Relaxed structures: TiPtSi2

Biaxial strain was applied to TiPtSi2 in the (001) plane. Positive strain is tensile. Indices refer to the conventional cell of the ordered crystal (Pmn21). The atoms and the rest of the lattice relaxed, so that the only stress is the imposed one.

TiPtSi2 (Pmn21), +1% biaxial strain in the (001) plane, relaxed in PBE (VASP):
{"group": "Pmn2_1", "cell": {"a": 3.603, "b": 5.574, "c": 6.256}, "sites": [["Pt", "2a", 0, 0.26, 0.6824], ["Si", "2a", 0, 0.4127, 0.0718], ["Si", "2a", 0, 0.8912, 0.4269], ["Ti", "2a", 0, 0.7743, 0.819]]}

TiPtSi2 (Pmn21), +2% biaxial strain in the (001) plane, relaxed in PBE (VASP):
{"group": "Pmn2_1", "cell": {"a": 3.639, "b": 5.629, "c": 6.205}, "sites": [["Pt", "2a", 0, 0.2597, 0.6825], ["Si", "2a", 0, 0.413, 0.0727], ["Si", "2a", 0, 0.8913, 0.4247], ["Ti", "2a", 0, 0.7747, 0.8201]]}

TiPtSi2 (Pmn21), +3% biaxial strain in the (001) plane, relaxed in PBE (VASP):
{"group": "Pmn2_1", "cell": {"a": 3.675, "b": 5.684, "c": 6.152}, "sites": [["Pt", "2a", 0, 0.2592, 0.6827], ["Si", "2a", 0, 0.4134, 0.0737], ["Si", "2a", 0, 0.8916, 0.4224], ["Ti", "2a", 0, 0.7752, 0.8212]]}

TiPtSi2 (Pmn21), +3% biaxial strain in the (001) plane, other dimensions held, relaxed in PBE (VASP):
{"group": "Pmn2_1", "cell": {"a": 3.675, "b": 5.684, "c": 6.308}, "sites": [["Pt", "2a", 0, 0.2572, 0.685], ["Si", "2a", 0, 0.4152, 0.0716], ["Si", "2a", 0, 0.892, 0.4256], ["Ti", "2a", 0, 0.7737, 0.8178]]}
